Relaxed structures: In2Al2AsSb3

In In2Al2AsSb3, every Al atom was replaced by B or Ga. Each began in the structure of In2Al2AsSb3, and the atoms and the lattice relaxed within its symmetry.

In2B2AsSb3 (Pmm2), relaxed in PBEsol (VASP):
{"group": "Pmm2", "cell": {"a": 3.961, "b": 4.001, "c": 12.138}, "sites": [["As", "1c", 0.5, 0, 0.9017], ["B", "1a", 0, 0, 0.5041], ["B", "1a", 0, 0, 0.9881], ["In", "1d", 0.5, 0.5, 0.2457], ["In", "1d", 0.5, 0.5, 0.7652], ["Sb", "1b", 0, 0.5, 0.0887], ["Sb", "1b", 0, 0.5, 0.6055], ["Sb", "1c", 0.5, 0, 0.401]]}

In2Ga2AsSb3 (Pmm2), held on the lattice of In2Al2AsSb3, relaxed in r2SCAN (VASP):
{"group": "Pmm2", "cell": {"a": 4.405, "b": 4.434, "c": 12.464}, "sites": [["As", "1c", 0.5, 0, 0.8834], ["Ga", "1a", 0, 0, 0.5046], ["Ga", "1a", 0, 0, 0.9881], ["In", "1d", 0.5, 0.5, 0.2458], ["In", "1d", 0.5, 0.5, 0.7633], ["Sb", "1b", 0, 0.5, 0.1072], ["Sb", "1b", 0, 0.5, 0.6242], ["Sb", "1c", 0.5, 0, 0.3835]]}

In2Ga2AsSb3 (Pmm2), held on the lattice of In2Al2AsSb3, relaxed in PBEsol (VASP):
{"group": "Pmm2", "cell": {"a": 4.397, "b": 4.425, "c": 12.385}, "sites": [["As", "1c", 0.5, 0, 0.8836], ["Ga", "1a", 0, 0, 0.5045], ["Ga", "1a", 0, 0, 0.988], ["In", "1d", 0.5, 0.5, 0.2457], ["In", "1d", 0.5, 0.5, 0.7634], ["Sb", "1b", 0, 0.5, 0.1073], ["Sb", "1b", 0, 0.5, 0.6242], ["Sb", "1c", 0.5, 0, 0.3833]]}
